Relaxed structures from a DFT study of Y on Ta's site in LiTaO3 (R3c)

They can include metastable forms and reference structures, such as a clean host or a free molecule. Learned potentials proposed many of the starting structures, and made any amorphous part.

A periodic cell (Li16O48Ta15Y, charge +2), relaxed in r2SCAN:
80
Lattice="5.1374 -8.8982 0 -5.1374 -8.8982 0 -5.1374 -2.9661 -9.201" pbc="T T T"
Li -2.683 -16.353 -9.161
Li -7.636 -16.197 -9.157
Li -5.149 -11.842 -9.082
Ta -2.621 -10.207 -8.641
Ta -5.22 -6.288 -8.599
O -0.562 -12.563 -8.537
Ta -5.095 -14.823 -8.432
Ta -7.668 -10.381 -8.427
O -1.644 -12.019 -7.767
O -4.149 -19.392 -7.531
O -4.083 -16.162 -7.501
O -6.767 -15.052 -7.486
O -4.444 -13.329 -7.452
O -6.622 -11.702 -7.476
O -4.09 -10.645 -7.486
O -1.905 -8.868 -7.482
O -6.987 -8.834 -7.476
O -4.136 -7.312 -7.466
O -1.573 -15.02 -7.433
Li -5.117 -17.791 -7.039
Li -5.1 -8.994 -6.821
Li -2.574 -13.495 -6.709
Li -7.365 -13.344 -6.633
Ta -2.564 -16.351 -6.135
Ta -5.041 -11.883 -6.146
Y 0.037 -11.826 -6.082
Ta -2.544 -7.384 -6.139
O -3.566 -17.677 -5.173
O -3.233 -14.843 -5.164
O -3.422 -12.07 -5.16
O -5.7 -10.332 -5.2
O -0.852 -10.182 -5.152
O -3.538 -8.711 -5.151
O -0.905 -7.522 -5.155
O -3.207 -5.844 -5.236
O -1.061 -13.388 -5.133
O -6.034 -13.193 -5.149
O -6.078 -7.632 -5.104
O -3.214 -3.174 -5.149
Li -7.606 -10.36 -4.687
Li -5.089 -14.777 -4.606
Li 0.02 -14.847 -4.513
Li -2.626 -10.389 -4.485
Ta -0.117 -8.915 -3.973
Ta -2.484 -13.386 -3.855
Ta -5.093 -8.904 -3.888
Ta -2.543 -4.375 -3.834
O -1.601 -18.073 -2.854
O -4.216 -13.596 -2.895
O 0.939 -13.554 -2.892
O 0.929 -10.287 -2.937
O 0.723 -7.43 -2.897
O -1.546 -5.834 -2.924
O -1.55 -14.699 -2.817
O -1.956 -11.841 -2.8
O -4.132 -10.204 -2.816
O -1.633 -9.086 -2.807
O -4.504 -7.432 -2.789
Li -2.495 -16.353 -2.694
O -1.858 -2.944 -2.74
Li -5.057 -11.901 -2.597
Li -0.062 -11.92 -2.196
Li -2.578 -7.408 -2.168
Ta -0.003 -6.085 -1.759
Ta 2.349 -10.335 -1.683
Ta 0.039 -14.786 -1.541
Ta -2.524 -10.363 -1.516
Li -5.032 -8.727 -0.994
O 1.894 -8.813 -0.667
O -0.978 -16.122 -0.562
O -0.623 -13.277 -0.574
O 1.558 -11.701 -0.59
O -3.166 -8.824 -0.585
O -0.953 -7.262 -0.602
O -3.455 -6.135 -0.599
O 1.615 -6.014 -0.554
O -0.754 -4.49 -0.625
O -0.906 -10.587 -0.539
O -3.644 -11.576 -0.4
O -1.006 -1.654 -0.415

A periodic cell (Li16O48Ta15Y, charge +2), relaxed in HSE06:
80
Lattice="5.1374 -8.8982 0 -5.1374 -8.8982 0 -5.1374 -2.9661 -9.201" pbc="T T T"
Li -2.681 -16.325 -9.17
Li -5.198 -11.902 -9.132
Ta -5.209 -6.157 -8.614
Ta -5.181 -14.829 -8.474
Ta -2.619 -10.434 -8.529
Ta -7.71 -10.359 -8.435
O -1.643 -11.767 -7.658
O -4.23 -19.389 -7.585
O -4.128 -7.349 -7.586
O -4.118 -16.083 -7.496
O -6.795 -15.057 -7.501
O -1.61 -15.001 -7.479
O -4.555 -13.269 -7.534
O -6.675 -11.645 -7.461
O -4.199 -10.57 -7.476
O -1.866 -8.89 -7.529
O -7.085 -8.817 -7.496
Li -2.672 -13.377 -7.195
O -4.273 -4.718 -7.249
Li -5.053 -17.746 -6.879
Li -7.454 -13.304 -6.81
Li -5.169 -8.923 -6.846
Ta -2.522 -7.595 -6.316
Ta -2.571 -16.279 -6.163
Ta -5.097 -11.858 -6.157
Y -0.003 -11.749 -6.148
O -4.572 -5.284 -5.986
O -3.391 -5.766 -5.391
O -3.638 -17.538 -5.212
O -3.065 -14.673 -5.202
O -6.09 -13.189 -5.194
O -3.383 -12.093 -5.236
O -5.731 -10.352 -5.173
O -3.602 -8.688 -5.208
O -6.102 -7.669 -5.174
O -1.039 -7.514 -5.166
O -0.805 -10.119 -5.115
O -3.285 -3.088 -5.094
Li -2.562 -19.163 -4.586
Li -0.122 -5.959 -4.59
Li -2.615 -10.349 -4.503
Li -0.122 -15.063 -4.287
Ta -5.154 -8.915 -3.861
Ta -0.066 -8.919 -3.865
Ta -2.544 -4.265 -3.815
Ta -2.793 -13.307 -3.742
O -1.547 -14.556 -2.994
O -1.926 -11.804 -2.957
O 0.646 -7.273 -2.967
O -1.636 -18.016 -2.878
O 0.923 -13.533 -2.941
O -4.107 -10.195 -2.906
O 1.006 -10.166 -2.895
O -4.541 -7.341 -2.925
O -1.584 -5.764 -2.947
O -4.331 -13.438 -2.806
O -1.652 -9.04 -2.788
O -1.861 -2.897 -2.77
Li -2.555 -16.267 -2.325
Li -2.629 -7.352 -2.323
Li -0.028 -11.831 -2.243
Li -5.136 -11.729 -2.22
Ta 0.011 -14.791 -1.564
Ta -0.071 -6.068 -1.623
Ta 2.553 -10.355 -1.533
Ta -2.584 -10.327 -1.543
O -1.074 -16.088 -0.687
O -0.646 -13.276 -0.613
O -3.64 -11.686 -0.623
O 1.543 -11.663 -0.591
O -0.96 -10.604 -0.596
O 1.855 -8.821 -0.631
O -1.046 -7.303 -0.613
O -3.503 -6.141 -0.632
O 1.57 -6.129 -0.634
O -0.753 -4.471 -0.597
O -3.253 -8.887 -0.523
O -0.942 -1.679 -0.529
Li -0.078 -17.688 -0.091
Li -2.607 -13.353 -0.093

A periodic cell (Li16O48Ta15Y, charge +1, net moment 1 μB), relaxed in HSE06:
80
Lattice="5.1374 -8.8982 0 -5.1374 -8.8982 0 -5.1374 -2.9661 -9.201" pbc="T T T"
Li -2.701 -16.323 -9.158
Li -2.568 -7.437 -9.15
Li -5.12 -11.911 -9.148
Ta -5.241 -6.213 -8.659
Ta -5.185 -14.825 -8.473
Ta -7.69 -10.366 -8.455
Ta -2.585 -10.361 -8.482
O -4.224 -19.258 -7.638
O -1.693 -15.101 -7.591
O -4.528 -13.267 -7.554
O -1.625 -11.721 -7.635
O -4.139 -16.088 -7.491
O -6.807 -15.022 -7.509
O -4.21 -10.575 -7.501
O -7.05 -8.841 -7.5
O -1.922 -8.827 -7.528
O -4.151 -7.281 -7.525
O -6.708 -11.669 -7.448
Li -2.623 -13.382 -7.208
O -4.628 -4.655 -7.206
Li -5.152 -17.612 -6.931
Li -5.126 -8.924 -6.833
Li -7.52 -13.327 -6.691
Ta -2.567 -16.318 -6.166
Ta -5.087 -11.87 -6.173
Y 0.036 -11.555 -6.154
Ta -2.562 -7.426 -6.16
O -0.112 -13.827 -6.082
O -3.613 -17.606 -5.224
O -3.039 -14.698 -5.221
O -6.037 -13.187 -5.191
O -3.385 -12.101 -5.236
O -5.714 -10.357 -5.18
O -3.588 -8.703 -5.196
O -6.08 -7.669 -5.195
O -0.923 -7.57 -5.205
O -3.121 -5.896 -5.176
O -3.264 -3.149 -5.152
O -0.902 -10.128 -5.017
Li -0.13 -5.963 -4.581
Li -7.653 -10.363 -4.523
Li -2.676 -10.374 -4.502
Li -4.977 -6.144 -4.456
Ta -5.153 -8.909 -3.871
Ta -0.067 -8.913 -3.856
Ta -2.566 -4.369 -3.867
Ta -2.758 -13.332 -3.758
O -1.529 -14.568 -2.992
O 0.698 -7.301 -2.955
O -1.626 -18.025 -2.891
O 0.92 -13.533 -2.946
O -1.938 -11.812 -2.937
O -4.105 -10.195 -2.901
O 1.009 -10.191 -2.91
O -4.524 -7.346 -2.942
O -1.513 -5.772 -2.932
O -4.285 -13.464 -2.811
O -1.892 -2.917 -2.821
O -1.631 -9.012 -2.737
Li -2.523 -16.315 -2.269
Li -5.167 -11.758 -2.309
Li -2.624 -7.33 -2.334
Li -0.032 -11.841 -2.242
Ta 0.015 -14.801 -1.587
Ta 2.547 -10.379 -1.55
Ta -0.033 -6.099 -1.625
Ta -2.588 -10.334 -1.538
O -1.051 -16.09 -0.69
O -3.468 -6.149 -0.688
O -0.624 -13.288 -0.608
O -3.633 -11.679 -0.573
O 1.531 -11.669 -0.599
O -0.954 -10.606 -0.603
O 1.918 -8.824 -0.644
O -1.005 -7.324 -0.602
O 1.601 -6.111 -0.622
O -0.757 -4.518 -0.636
O -3.266 -8.907 -0.502
O -0.943 -1.71 -0.544
Li -0.115 -17.722 -0.116

A periodic cell (Li16O48Ta15Y), relaxed in HSE06:
80
Lattice="5.1374 -8.8982 0 -5.1374 -8.8982 0 -5.1374 -2.9661 -9.201" pbc="T T T"
Li -5.145 -11.907 -9.157
Li -2.626 -7.404 -9.141
Ta -5.179 -14.857 -8.462
Ta -2.592 -10.353 -8.485
Ta -7.716 -10.391 -8.444
Ta -5.217 -6.026 -8.431
O -1.842 -15.233 -7.71
O -1.644 -11.729 -7.663
O -4.245 -19.306 -7.614
O -6.811 -15.038 -7.511
O -4.526 -13.295 -7.538
O -6.704 -11.69 -7.452
O -4.218 -10.58 -7.504
O -1.928 -8.846 -7.505
O -4.142 -7.284 -7.512
O -4.235 -4.47 -7.521
O -4.222 -16.137 -7.439
O -7.067 -8.908 -7.448
Li -2.602 -13.42 -7.159
Li -5.134 -8.919 -6.831
Li -0.048 -8.812 -6.827
Li -2.425 -4.455 -6.704
O -5.253 -5.001 -6.598
Ta -2.581 -16.337 -6.191
Ta -5.097 -11.877 -6.178
Y 0.008 -11.687 -6.184
Ta -2.554 -7.414 -6.15
O -2.978 -14.67 -5.263
O -3.375 -12.088 -5.25
O -3.603 -17.586 -5.183
O -6.034 -13.186 -5.169
O -5.716 -10.36 -5.188
O -3.581 -8.701 -5.189
O -6.076 -7.66 -5.221
O -0.936 -7.561 -5.179
O -3.119 -5.884 -5.175
O -0.824 -10.139 -5.067
O -3.289 -3.134 -5.123
Li -4.99 -6.103 -4.564
Li -2.629 -10.346 -4.511
Li 2.594 -10.333 -4.53
Li -0.14 -5.968 -4.462
Ta -5.153 -8.909 -3.872
Ta -2.571 -4.355 -3.861
Ta -2.755 -13.33 -3.781
Ta -0.063 -8.907 -3.837
O -1.535 -14.564 -3.004
O -1.929 -11.818 -2.957
O -1.633 -18.021 -2.896
O -4.295 -13.478 -2.855
O 0.91 -13.524 -2.944
O -4.123 -10.196 -2.905
O 1.002 -10.189 -2.889
O -4.523 -7.346 -2.943
O 0.643 -7.274 -2.929
O -1.546 -5.744 -2.87
O -1.642 -9.035 -2.764
O -1.891 -2.921 -2.793
Li -2.607 -7.356 -2.291
Li 2.556 -7.401 -2.255
Li -0.021 -11.835 -2.214
Li -0.03 -2.915 -2.118
Ta 0.011 -14.806 -1.595
Ta -2.605 -10.373 -1.534
Ta 2.546 -10.37 -1.54
Ta -0.062 -6.007 -1.549
O -1.049 -16.093 -0.689
O -3.484 -6.139 -0.663
O -0.64 -13.295 -0.616
O -3.641 -11.691 -0.614
O 1.518 -11.673 -0.603
O -0.971 -10.616 -0.594
O 1.893 -8.821 -0.646
O -1.015 -7.29 -0.574
O 1.619 -6.114 -0.63
O -0.624 -4.422 -0.571
O -3.253 -8.891 -0.536
O -0.973 -1.684 -0.505
Li 2.561 -13.322 -0.036
Li 5.05 -8.827 -0.011

A periodic cell (Li16O48Ta15Y, charge -1, net moment 1 μB), relaxed in HSE06:
80
Lattice="5.1374 -8.8982 0 -5.1374 -8.8982 0 -5.1374 -2.9661 -9.201" pbc="T T T"
Li -5.126 -11.866 -9.175
Li -2.572 -7.459 -9.178
Li -0.022 -11.88 -9.138
Ta -5.142 -14.838 -8.473
Ta -7.712 -10.398 -8.481
Ta -2.593 -10.385 -8.488
Ta -5.1 -5.953 -8.5
O -4.211 -19.355 -7.616
O -1.686 -11.766 -7.639
O -4.385 -4.47 -7.648
O -4.12 -16.115 -7.491
O -1.619 -15.055 -7.549
O -6.773 -15.039 -7.522
O -4.507 -13.292 -7.528
O -6.705 -11.683 -7.49
O -4.224 -10.59 -7.515
O -7.037 -8.846 -7.526
O -1.938 -8.849 -7.524
O -4.121 -7.271 -7.524
Li -2.595 -13.373 -6.966
Li -5.099 -8.916 -6.898
Li -0.027 -8.884 -6.851
Li -2.565 -4.446 -6.856
Ta -2.515 -16.355 -6.223
Ta -5.115 -11.893 -6.161
Y -0.002 -11.86 -6.201
Ta -2.552 -7.411 -6.172
O -3.548 -17.577 -5.211
O -3.087 -14.734 -5.24
O -1.133 -13.54 -5.191
O -6.058 -13.213 -5.19
O -3.468 -12.066 -5.205
O -5.742 -10.348 -5.203
O -0.742 -10.137 -5.16
O -3.557 -8.714 -5.198
O -6.042 -7.66 -5.222
O -0.925 -7.544 -5.211
O -3.204 -5.884 -5.231
O -3.278 -3.163 -5.158
Li -2.574 -10.357 -4.58
Li -2.543 -1.473 -4.558
Li -5.076 -6.051 -4.528
Li -0.012 -5.945 -4.514
Ta -5.131 -8.922 -3.884
Ta -0.034 -8.92 -3.89
Ta -2.588 -4.403 -3.897
Ta -2.615 -13.346 -3.785
O 0.89 -13.559 -2.954
O -1.869 -11.807 -2.954
O 0.641 -7.311 -2.959
O -1.627 -18.023 -2.928
O -4.262 -13.531 -2.922
O -4.106 -10.212 -2.918
O 1.01 -10.203 -2.923
O -4.528 -7.363 -2.93
O -1.568 -5.77 -2.911
O -1.635 -14.646 -2.8
O -1.63 -9.062 -2.839
O -1.92 -2.941 -2.846
Li -2.573 -7.376 -2.279
Li 0.03 -11.86 -2.238
Li 2.515 -7.426 -2.248
Li -0.018 -2.978 -2.224
Ta 0.003 -14.843 -1.57
Ta -2.557 -10.369 -1.574
Ta 2.575 -10.379 -1.576
Ta -0.039 -5.974 -1.602
O -3.549 -11.738 -0.685
O 1.911 -8.829 -0.676
O -3.469 -6.132 -0.659
O -0.992 -16.136 -0.611
O -0.603 -13.297 -0.603
O 1.56 -11.678 -0.607
O -0.93 -10.6 -0.606
O -3.206 -8.87 -0.601
O -1.008 -7.272 -0.621
O 1.618 -6.151 -0.635
O -0.622 -4.414 -0.646
O -0.928 -1.696 -0.628
Li -2.534 -4.436 -0.031

A periodic cell (Li16O48Ta15Y, charge -2), relaxed in HSE06:
80
Lattice="5.1374 -8.8982 0 -5.1374 -8.8982 0 -5.1374 -2.9661 -9.201" pbc="T T T"
Li -7.668 -7.413 -9.187
Li -2.578 -7.444 -9.196
Li 0.003 -11.864 -9.097
Ta -5.138 -14.83 -8.478
Ta -7.7 -10.363 -8.482
Ta -2.587 -10.384 -8.481
Ta -5.123 -5.943 -8.483
O -4.207 -19.359 -7.639
O -1.679 -11.755 -7.632
O -4.387 -4.467 -7.641
O -4.136 -16.141 -7.519
O -1.635 -15.053 -7.516
O -6.772 -15.036 -7.522
O -4.498 -13.301 -7.525
O -6.693 -11.682 -7.511
O -4.226 -10.58 -7.521
O -7.052 -8.837 -7.526
O -1.942 -8.843 -7.52
O -4.13 -7.262 -7.517
Li -2.542 -13.367 -6.855
Li -5.138 -8.895 -6.91
Li -0.023 -8.903 -6.868
Li -2.56 -4.424 -6.856
Ta -2.588 -16.309 -6.17
Ta -5.127 -11.885 -6.172
Y 0.003 -11.863 -6.159
Ta -2.552 -7.4 -6.17
O -3.568 -17.639 -5.222
O -3.268 -14.829 -5.207
O -1.102 -13.402 -5.161
O -6.067 -13.207 -5.205
O -3.486 -12.066 -5.221
O -5.744 -10.339 -5.21
O -0.777 -10.135 -5.162
O -3.571 -8.702 -5.203
O -6.081 -7.638 -5.206
O -0.935 -7.542 -5.2
O -3.211 -5.875 -5.23
O -3.253 -3.145 -5.155
Li -7.672 -10.359 -4.568
Li -2.595 -10.362 -4.567
Li -5.131 -5.964 -4.593
Li 0.001 -5.927 -4.501
Ta -2.518 -13.361 -3.891
Ta -5.138 -8.898 -3.889
Ta -0.035 -8.932 -3.892
Ta -2.582 -4.395 -3.89
O -1.634 -18.019 -2.926
O -4.22 -13.565 -2.937
O 0.92 -13.546 -2.924
O -1.918 -11.811 -2.925
O -4.121 -10.198 -2.924
O 1.004 -10.222 -2.92
O -4.512 -7.363 -2.927
O 0.638 -7.352 -2.934
O -1.551 -5.765 -2.932
O -1.6 -14.672 -2.833
O -1.633 -9.072 -2.838
O -1.898 -2.939 -2.838
Li 0 -11.864 -2.25
Li -2.545 -7.372 -2.243
Li 2.521 -7.411 -2.239
Li 0.028 -3.004 -2.245
Ta 0.001 -14.838 -1.579
Ta -2.57 -10.377 -1.577
Ta 2.577 -10.38 -1.576
Ta 0.001 -5.93 -1.634
O -3.572 -11.726 -0.67
O 1.911 -8.829 -0.673
O -3.467 -6.126 -0.669
O -0.989 -16.133 -0.608
O -0.615 -13.296 -0.613
O 1.562 -11.68 -0.606
O -0.933 -10.601 -0.607
O -3.2 -8.864 -0.612
O -1.007 -7.237 -0.641
O 1.635 -6.148 -0.638
O -0.623 -4.401 -0.641
O -0.94 -1.684 -0.606
Li -0.012 -8.867 -0.005

A periodic cell (Li16O48Ta15Y, charge -1, net moment 1 μB), relaxed in HSE06:
80
Lattice="5.1374 -8.8982 0 -5.1374 -8.8982 0 -5.1374 -2.9661 -9.201" pbc="T T T"
Li -5.139 -11.862 -9.182
Li -2.582 -7.452 -9.186
Li -0.019 -11.875 -9.146
Ta -5.153 -14.838 -8.484
Ta -7.705 -10.374 -8.48
Ta -2.596 -10.38 -8.488
Ta -5.102 -5.942 -8.489
O -4.38 -4.456 -7.652
O -4.219 -19.33 -7.64
O -1.69 -11.764 -7.637
O -4.119 -16.108 -7.5
O -6.776 -15.037 -7.524
O -1.615 -15.021 -7.512
O -4.522 -13.285 -7.542
O -6.709 -11.672 -7.49
O -4.227 -10.583 -7.515
O -7.049 -8.827 -7.53
O -1.939 -8.845 -7.527
O -4.123 -7.263 -7.52
Li -2.633 -13.36 -7.038
Li -5.118 -8.9 -6.904
Li -0.024 -8.862 -6.859
Li -2.561 -4.438 -6.852
Ta -2.54 -16.323 -6.197
Ta -5.118 -11.889 -6.167
Y 0.018 -11.82 -6.217
Ta -2.552 -7.412 -6.172
O -3.555 -17.589 -5.212
O -3.133 -14.749 -5.223
O -6.06 -13.207 -5.191
O -3.457 -12.083 -5.225
O -5.744 -10.348 -5.204
O -0.752 -10.13 -5.16
O -3.561 -8.71 -5.198
O -6.053 -7.656 -5.22
O -0.923 -7.542 -5.214
O -3.193 -5.883 -5.229
O -3.274 -3.155 -5.16
O -1.023 -13.517 -5.122
Li -2.577 -10.368 -4.58
Li 2.592 -10.364 -4.556
Li -5.036 -6.08 -4.531
Li -0.011 -5.947 -4.522
Ta -5.139 -8.922 -3.888
Ta -0.037 -8.916 -3.89
Ta -2.589 -4.396 -3.896
Ta -2.636 -13.363 -3.796
O 0.884 -13.555 -2.96
O -1.89 -11.816 -2.964
O 0.633 -7.309 -2.953
O -1.631 -18.022 -2.926
O -4.268 -13.515 -2.908
O -4.113 -10.209 -2.921
O 1.008 -10.201 -2.924
O -4.534 -7.359 -2.936
O -1.567 -5.764 -2.912
O -1.651 -14.649 -2.8
O -1.634 -9.064 -2.84
O -1.918 -2.939 -2.844
Li 0.012 -11.856 -2.251
Li -2.575 -7.374 -2.272
Li 2.51 -7.421 -2.239
Li -0.025 -2.967 -2.204
Ta -0.004 -14.842 -1.578
Ta -2.566 -10.367 -1.58
Ta 2.568 -10.378 -1.577
Ta -0.045 -5.963 -1.598
O -3.562 -11.732 -0.683
O 1.906 -8.828 -0.674
O -3.473 -6.131 -0.673
O -0.998 -16.135 -0.615
O -0.611 -13.299 -0.606
O 1.558 -11.677 -0.606
O -0.932 -10.605 -0.619
O -3.201 -8.868 -0.606
O -1.011 -7.268 -0.622
O 1.613 -6.148 -0.634
O -0.632 -4.412 -0.629
O -0.935 -1.695 -0.624
Li -2.541 -4.433 -0.01

A periodic cell (Li16O48Ta15Y, charge +4, net moment 2 μB), relaxed in HSE06:
80
Lattice="5.1374 -8.8982 0 -5.1374 -8.8982 0 -5.1374 -2.9661 -9.201" pbc="T T T"
Li -7.544 -16.395 -9.184
Li -5.126 -11.922 -9.152
Ta -5.02 -6.105 -8.797
Ta -5.138 -14.807 -8.479
Ta -2.645 -10.381 -8.513
Ta -7.739 -10.345 -8.409
O -1.687 -11.752 -7.679
O -4.278 -19.294 -7.581
O -4.588 -13.226 -7.555
O -1.95 -8.861 -7.566
O -3.994 -16.006 -7.465
O -6.731 -15.118 -7.504
O -4.258 -10.575 -7.507
O -7.095 -8.767 -7.49
O -4.156 -7.278 -7.528
O -6.81 -11.657 -7.351
O -4.594 -4.636 -7.277
O -1.375 -14.694 -7.214
Li -5.174 -17.597 -7.07
Li -2.768 -13.251 -7.036
Li -5.191 -8.897 -6.862
Li -2.433 -4.577 -6.773
O -0.436 -14.039 -6.37
Ta -5.146 -11.834 -6.178
Y -0.163 -11.596 -6.203
Ta -2.666 -7.48 -6.244
Ta -2.595 -16.366 -6.055
O -3.401 -12.14 -5.271
O -0.908 -7.749 -5.251
O -6.11 -13.172 -5.17
O -3.605 -8.728 -5.204
O -6.053 -7.644 -5.18
O -3.068 -5.909 -5.227
O -3.546 -17.623 -5.096
O -3.122 -14.741 -5.141
O -5.723 -10.353 -5.141
O -0.919 -9.911 -5.112
O -3.355 -3.081 -5.115
Li -5.155 -14.854 -4.657
Li -2.726 -10.382 -4.54
Li -4.954 -6.115 -4.493
Li -7.599 -10.351 -4.442
Ta -5.143 -8.889 -3.852
Ta -2.486 -4.506 -3.802
Ta -2.782 -13.327 -3.737
Ta 0.033 -8.885 -3.738
O -1.552 -14.549 -2.962
O 0.917 -13.535 -3.035
O -1.908 -11.771 -3.03
O -1.625 -18.049 -2.888
O 0.996 -10.277 -2.921
O -4.069 -10.176 -2.891
O -4.501 -7.335 -2.941
O 0.674 -7.271 -2.916
O -1.553 -5.836 -2.865
O -4.33 -13.442 -2.79
O -1.925 -2.951 -2.847
O -1.583 -8.969 -2.703
Li -5.191 -11.714 -2.53
Li -2.505 -16.317 -2.28
Li -0.03 -11.91 -2.248
Li -2.654 -7.35 -2.245
Ta -0.011 -14.829 -1.606
Ta -2.507 -10.271 -1.589
Ta 2.573 -10.397 -1.536
Ta -0.038 -6.056 -1.525
O -1.076 -16.089 -0.702
O 1.885 -8.831 -0.691
O -3.487 -6.197 -0.676
O -0.539 -13.287 -0.61
O -3.495 -11.759 -0.61
O 1.616 -11.686 -0.551
O -0.913 -10.631 -0.62
O 1.609 -6.081 -0.619
O -0.879 -1.725 -0.594
O -3.224 -8.928 -0.477
O -0.996 -7.288 -0.515
O -0.779 -4.474 -0.536
Li -0.1 -17.705 -0.11
Li 2.402 -13.438 -0.048

A periodic cell (Li16O48Ta15Y, charge +3, net moment 1 μB), relaxed in HSE06:
80
Lattice="5.1374 -8.8982 0 -5.1374 -8.8982 0 -5.1374 -2.9661 -9.201" pbc="T T T"
Li -2.676 -16.334 -9.165
Li -5.204 -11.921 -9.148
Ta -5.203 -6.155 -8.605
Ta -5.164 -14.839 -8.493
Ta -2.623 -10.44 -8.53
Ta -7.734 -10.348 -8.438
O -1.682 -11.801 -7.663
O -4.259 -19.392 -7.595
O -4.128 -7.337 -7.558
O -4.104 -16.08 -7.505
O -6.788 -15.112 -7.537
O -1.597 -14.984 -7.466
O -4.604 -13.275 -7.517
O -4.218 -10.577 -7.481
O -1.864 -8.926 -7.503
O -7.1 -8.812 -7.497
O -6.73 -11.644 -7.438
Li -2.716 -13.407 -7.202
O -4.25 -4.701 -7.228
Li -5.039 -17.731 -6.883
Li -7.401 -13.401 -6.938
Li -5.185 -8.9 -6.84
Ta -2.519 -7.607 -6.316
Ta -2.565 -16.265 -6.165
Ta -5.121 -11.824 -6.172
Y -0.088 -11.747 -6.214
O -4.53 -5.24 -5.95
O -3.339 -5.72 -5.391
O -3.646 -17.51 -5.208
O -3.078 -14.664 -5.203
O -6.199 -13.152 -5.203
O -3.439 -12.096 -5.219
O -5.746 -10.334 -5.175
O -3.599 -8.693 -5.202
O -6.103 -7.671 -5.176
O -1.036 -7.512 -5.158
O -0.803 -10.142 -5.102
O -3.271 -2.941 -5.046
Li -0.073 -5.97 -4.638
Li -2.523 -19.02 -4.53
Li -2.619 -10.357 -4.487
Li -0.156 -15.058 -4.317
Ta -5.13 -8.907 -3.862
Ta -0.063 -8.92 -3.869
Ta -2.81 -13.312 -3.74
Ta -2.47 -4.371 -3.726
O -1.557 -14.556 -2.995
O 0.919 -13.492 -3.008
O -1.948 -11.807 -2.957
O -1.625 -18.031 -2.884
O -4.106 -10.191 -2.901
O 1.034 -10.191 -2.932
O -4.538 -7.321 -2.942
O 0.645 -7.282 -2.936
O -1.604 -5.809 -2.902
O -4.36 -13.462 -2.812
O -1.638 -9.047 -2.785
O -1.848 -2.946 -2.74
Li -2.538 -16.297 -2.365
Li -0.037 -11.826 -2.257
Li -2.641 -7.403 -2.278
Li -5.119 -11.73 -2.214
Ta -0.007 -14.797 -1.58
Ta -0.025 -6.09 -1.568
Ta 2.564 -10.356 -1.532
Ta -2.578 -10.33 -1.543
O -1.07 -16.085 -0.687
O -3.507 -6.135 -0.654
O -0.635 -13.271 -0.641
O -3.634 -11.679 -0.608
O 1.553 -11.66 -0.587
O -0.954 -10.606 -0.6
O 1.853 -8.818 -0.646
O -1.029 -7.305 -0.577
O 1.601 -6.111 -0.603
O -0.736 -4.484 -0.579
O -3.247 -8.873 -0.542
O -0.937 -1.68 -0.529
Li -0.063 -17.697 -0.16
Li -2.577 -13.318 -0.073

A periodic cell (Li16O48Ta15Y, charge +2), relaxed in DD-RSH-CAM:
80
Lattice="5.1374 -8.8982 0 -5.1374 -8.8982 0 -5.1374 -2.9661 -9.201" pbc="T T T"
Li -2.68 -16.325 -9.183
Li -5.199 -11.906 -9.141
Ta -5.205 -6.158 -8.609
Ta -5.177 -14.827 -8.476
Ta -2.615 -10.435 -8.529
Ta -7.707 -10.355 -8.441
O -1.636 -11.752 -7.658
O -4.215 -19.387 -7.591
O -4.123 -7.336 -7.583
O -4.107 -16.066 -7.499
O -6.778 -15.078 -7.498
O -1.596 -15.012 -7.475
O -4.57 -13.272 -7.532
O -6.676 -11.632 -7.459
O -4.188 -10.587 -7.472
O -1.882 -8.895 -7.518
O -7.099 -8.816 -7.491
Li -2.672 -13.377 -7.222
O -4.278 -4.731 -7.231
Li -5.045 -17.739 -6.894
Li -5.168 -8.926 -6.856
Li -7.449 -13.313 -6.822
Ta -2.53 -7.594 -6.317
Ta -2.573 -16.27 -6.16
Ta -5.104 -11.862 -6.162
Y 0.016 -11.736 -6.172
O -4.555 -5.28 -5.972
O -3.374 -5.758 -5.4
O -3.648 -17.519 -5.214
O -3.045 -14.674 -5.195
O -6.105 -13.177 -5.196
O -3.407 -12.106 -5.22
O -5.715 -10.356 -5.171
O -3.61 -8.672 -5.208
O -6.116 -7.686 -5.172
O -1.053 -7.532 -5.164
O -0.786 -10.134 -5.096
O -3.296 -3.091 -5.075
Li -2.564 -19.162 -4.593
Li -0.153 -5.965 -4.595
Li -2.611 -10.353 -4.509
Li -0.135 -15.073 -4.297
Ta -5.151 -8.914 -3.864
Ta -0.063 -8.915 -3.864
Ta -2.543 -4.261 -3.81
Ta -2.799 -13.315 -3.74
O -1.541 -14.536 -2.992
O 0.625 -7.273 -2.956
O -1.622 -18.034 -2.876
O 0.937 -13.544 -2.939
O -1.955 -11.81 -2.948
O -4.104 -10.179 -2.901
O 1.015 -10.147 -2.889
O -4.561 -7.34 -2.932
O -1.577 -5.745 -2.944
O -4.322 -13.452 -2.795
O -1.64 -9.054 -2.785
O -1.873 -2.901 -2.761
Li -2.553 -16.271 -2.33
Li -2.629 -7.35 -2.342
Li -0.036 -11.83 -2.249
Li -5.135 -11.729 -2.225
Ta 0.011 -14.793 -1.573
Ta -0.076 -6.069 -1.617
Ta 2.553 -10.352 -1.531
Ta -2.588 -10.319 -1.54
O -1.078 -16.068 -0.686
O -0.624 -13.28 -0.612
O -3.648 -11.667 -0.616
O 1.536 -11.646 -0.591
O -0.973 -10.619 -0.591
O 1.876 -8.822 -0.626
O -1.052 -7.287 -0.607
O -3.512 -6.15 -0.638
O 1.563 -6.143 -0.63
O -0.732 -4.474 -0.585
O -3.24 -8.886 -0.523
O -0.953 -1.693 -0.523
Li -0.081 -17.68 -0.116
Li -2.607 -13.354 -0.103
